Monoclinic PtAuSe2 from first principles

PtAuSe2 was derived from PtAgO2 (P2/m) by replacing Ag by Au, then replacing O by Se.

How was it computed?
The geometry is from r2SCAN (VASP, 520 eV cutoff) under symmetry constraints. Single-point runs followed with the hybrid HSE06 (VASP). Values from PBEsol (VASP) and the machine-learned potential MACE-MPA-0 follow a separate relaxation.

Computing times, on virtual CPUs of a shared Intel Xeon server
Method | k-points | One run
r2SCAN (VASP) | 6×11×6 | not given
r2SCAN (GPAW) | 6×11×6 | 8.7 min on 8 CPUs
PBEsol (VASP) | 6×11×6 | not given
r2SCAN+rVV10 (VASP) | 6×11×6 | not given
mBEEF (VASP) | 6×11×6 | not given
HSE06 (VASP) | 6×10×6 | not given
MACE-MPA-0 | n/a | under 1 s on 1 CPU
One run is the wall time to compute the 8-atom cell from scratch, at fixed geometry with those k-points, plus any analysis of its bands, orbitals and charges, which differs between methods. HSE06 (VASP) takes its exact exchange from every second k-point along each axis.

The cell's proportions changed by 31% as it relaxed. HSE06 tends to make a metal's bands too wide and its moments too large, so a GGA is often nearer to measurement. The density of states is a broadened average over interpolated bands, and can be 20% or more from the value at the Fermi level itself.

Where are the atoms?
Monoclinic, P2/m (No. 10), with a = 7.000 Å, b = 3.728 Å, c = 7.660 Å, β = 116.2°
Se 2m (0.239, 0, 0.346), 2n (0.627, 1/2, 0.230)
Au 1a (0, 0, 0), 1c (0, 0, 1/2)
Pt 1d (1/2, 0, 0), 1h (1/2, 1/2, 1/2)

What does the calculation predict?
Property | Method and value
Formation energy (eV/atom) | r2SCAN gives −0.212, PBEsol gives −0.133, MACE-MPA-0 gives −0.174
Volume per atom (Å³) | r2SCAN gives 22.43, PBEsol gives 21.81, MACE-MPA-0 gives 23.34
Bulk modulus (GPa) | MACE-MPA-0 gives 65
Density of states at E_F (states/eV per atom) | r2SCAN gives 0.24, HSE06 gives 0.12, PBEsol gives 0.27

It has no band gap in r2SCAN, and the states at the Fermi level are mainly Pt d and Se p. It has none in HSE06 either. Local-orbital LDA in the program SIESTA disagrees on the formation energy, giving 0.042 eV/atom.

What is known of its stability?
At 0 K, MACE-MPA-0 finds no imaginary vibration in a supercell of 16 atoms.